Relaxed structures: SrTiO3

In SrTiO3, one Sr atom in 8 was replaced by V, Mo or Pb. All runs used one cell of 40 atoms, in which the atoms and the lattice relaxed.

V substituting for Sr in SrTiO3 (I4/mcm), 1 in 8, spin-polarized, relaxed in r2SCAN:
{"group": "I-4m2", "cell": {"a": 7.755, "c": 15.58}, "sites": [["O", "8g", 0.2404, 0.2404, 0.5], ["O", "8h", 0.2352, 0.2648, 0.75], ["O", "8i", 0, 0.2098, 0.6244], ["O", "8i", 0, 0.2157, 0.1229], ["O", "8i", 0, 0.281, 0.8788], ["O", "8i", 0, 0.3036, 0.3562], ["Sr", "2a", 0, 0, 0], ["Sr", "2b", 0, 0, 0.5], ["Sr", "2d", 0, 0.5, 0.75], ["Sr", "4e", 0, 0, 0.2496], ["Sr", "4f", 0, 0.5, 0.0035], ["Ti", "16j", 0.2498, 0.2499, 0.8731], ["V", "2c", 0, 0.5, 0.25]]}

V substituting for Sr in SrTiO3 (I4/mcm), 1 in 8, spin-polarized, relaxed in PBEsol:
{"group": "I-4m2", "cell": {"a": 7.717, "c": 15.499}, "sites": [["O", "8g", 0.238, 0.238, 0.5], ["O", "8h", 0.2317, 0.2683, 0.75], ["O", "8i", 0, 0.2045, 0.6245], ["O", "8i", 0, 0.2134, 0.1221], ["O", "8i", 0, 0.2842, 0.88], ["O", "8i", 0, 0.3114, 0.3497], ["Sr", "2a", 0, 0, 0], ["Sr", "2b", 0, 0, 0.5], ["Sr", "2d", 0, 0.5, 0.75], ["Sr", "4e", 0, 0, 0.2493], ["Sr", "4f", 0, 0.5, 0.0052], ["Ti", "16j", 0.2491, 0.2507, 0.8728], ["V", "2c", 0, 0.5, 0.25]]}

V substituting for Sr in SrTiO3 (I4/mcm), 1 in 8, spin-polarized, relaxed in r2SCAN+rVV10:
{"group": "I-4m2", "cell": {"a": 7.733, "c": 15.55}, "sites": [["O", "8g", 0.2403, 0.2403, 0.5], ["O", "8h", 0.2351, 0.2649, 0.75], ["O", "8i", 0, 0.2092, 0.6244], ["O", "8i", 0, 0.2153, 0.1228], ["O", "8i", 0, 0.2815, 0.8788], ["O", "8i", 0, 0.3041, 0.356], ["Sr", "2a", 0, 0, 0], ["Sr", "2b", 0, 0, 0.5], ["Sr", "2d", 0, 0.5, 0.75], ["Sr", "4e", 0, 0, 0.2495], ["Sr", "4f", 0, 0.5, 0.0036], ["Ti", "16j", 0.2499, 0.25, 0.8731], ["V", "2c", 0, 0.5, 0.25]]}

Mo substituting for Sr in SrTiO3 (I4/mcm), 1 in 8, spin-polarized, relaxed in r2SCAN:
{"group": "I-4m2", "cell": {"a": 7.773, "c": 15.583}, "sites": [["Mo", "2c", 0, 0.5, 0.25], ["O", "8g", 0.2393, 0.2393, 0.5], ["O", "8h", 0.2329, 0.2671, 0.75], ["O", "8i", 0, 0.2075, 0.6246], ["O", "8i", 0, 0.2143, 0.1235], ["O", "8i", 0, 0.2832, 0.8801], ["O", "8i", 0, 0.3114, 0.352], ["Sr", "2a", 0, 0, 0], ["Sr", "2b", 0, 0, 0.5], ["Sr", "2d", 0, 0.5, 0.75], ["Sr", "4e", 0, 0, 0.2497], ["Sr", "4f", 0, 0.5, 0.005], ["Ti", "16j", 0.2467, 0.2512, 0.8731]]}

Mo substituting for Sr in SrTiO3 (I4/mcm), 1 in 8, spin-polarized, relaxed in PBEsol:
{"group": "I-4m2", "cell": {"a": 7.732, "c": 15.524}, "sites": [["Mo", "2c", 0, 0.5, 0.25], ["O", "8g", 0.2381, 0.2381, 0.5], ["O", "8h", 0.2316, 0.2684, 0.75], ["O", "8i", 0, 0.2039, 0.6248], ["O", "8i", 0, 0.2123, 0.1227], ["O", "8i", 0, 0.2859, 0.8807], ["O", "8i", 0, 0.315, 0.3494], ["Sr", "2a", 0, 0, 0], ["Sr", "2b", 0, 0, 0.5], ["Sr", "2d", 0, 0.5, 0.75], ["Sr", "4e", 0, 0, 0.2495], ["Sr", "4f", 0, 0.5, 0.0057], ["Ti", "16j", 0.2465, 0.2516, 0.8731]]}

Mo substituting for Sr in SrTiO3 (I4/mcm), 1 in 8, spin-polarized, relaxed in r2SCAN+rVV10:
{"group": "I-4m2", "cell": {"a": 7.749, "c": 15.555}, "sites": [["Mo", "2c", 0, 0.5, 0.25], ["O", "8g", 0.2391, 0.2391, 0.5], ["O", "8h", 0.233, 0.267, 0.75], ["O", "8i", 0, 0.2069, 0.6246], ["O", "8i", 0, 0.2142, 0.1233], ["O", "8i", 0, 0.2837, 0.8802], ["O", "8i", 0, 0.3113, 0.3522], ["Sr", "2a", 0, 0, 0], ["Sr", "2b", 0, 0, 0.5], ["Sr", "2d", 0, 0.5, 0.75], ["Sr", "4e", 0, 0, 0.2496], ["Sr", "4f", 0, 0.5, 0.005], ["Ti", "16j", 0.2469, 0.2513, 0.8732]]}

Pb substituting for Sr in SrTiO3 (I4/mcm), 1 in 8, relaxed in r2SCAN:
{"group": "I-4m2", "cell": {"a": 7.812, "c": 15.668}, "sites": [["O", "8g", 0.2499, 0.2499, 0], ["O", "8h", 0.2473, 0.2527, 0.75], ["O", "8i", 0, 0.2313, 0.1245], ["O", "8i", 0, 0.2337, 0.6244], ["O", "8i", 0, 0.2647, 0.3757], ["O", "8i", 0, 0.2675, 0.8756], ["Pb", "2c", 0, 0.5, 0.25], ["Sr", "2a", 0, 0, 0], ["Sr", "2b", 0, 0, 0.5], ["Sr", "2d", 0, 0.5, 0.75], ["Sr", "4e", 0, 0, 0.2504], ["Sr", "4f", 0, 0.5, 0.0005], ["Ti", "16j", 0.2493, 0.2504, 0.8752]]}

Pb substituting for Sr in SrTiO3 (I4/mcm), 1 in 8, relaxed in PBEsol:
{"group": "I-4m2", "cell": {"a": 7.77, "c": 15.628}, "sites": [["O", "8g", 0.2496, 0.2496, 0], ["O", "8h", 0.247, 0.253, 0.75], ["O", "8i", 0, 0.2246, 0.1246], ["O", "8i", 0, 0.2269, 0.6244], ["O", "8i", 0, 0.2711, 0.3759], ["O", "8i", 0, 0.2744, 0.8757], ["Pb", "2c", 0, 0.5, 0.25], ["Sr", "2a", 0, 0, 0], ["Sr", "2b", 0, 0, 0.5], ["Sr", "2d", 0, 0.5, 0.75], ["Sr", "4e", 0, 0, 0.2505], ["Sr", "4f", 0, 0.5, 0.0005], ["Ti", "16j", 0.2492, 0.2503, 0.8752]]}

Pb substituting for Sr in SrTiO3 (I4/mcm), 1 in 8, relaxed in r2SCAN+rVV10:
{"group": "I-4m2", "cell": {"a": 7.79, "c": 15.631}, "sites": [["O", "8g", 0.2499, 0.2499, 0], ["O", "8h", 0.2473, 0.2527, 0.75], ["O", "8i", 0, 0.2307, 0.1245], ["O", "8i", 0, 0.233, 0.6244], ["O", "8i", 0, 0.2653, 0.3757], ["O", "8i", 0, 0.2682, 0.8756], ["Pb", "2c", 0, 0.5, 0.25], ["Sr", "2a", 0, 0, 0], ["Sr", "2b", 0, 0, 0.5], ["Sr", "2d", 0, 0.5, 0.75], ["Sr", "4e", 0, 0, 0.2504], ["Sr", "4f", 0, 0.5, 0.0005], ["Ti", "16j", 0.2493, 0.2503, 0.8752]]}
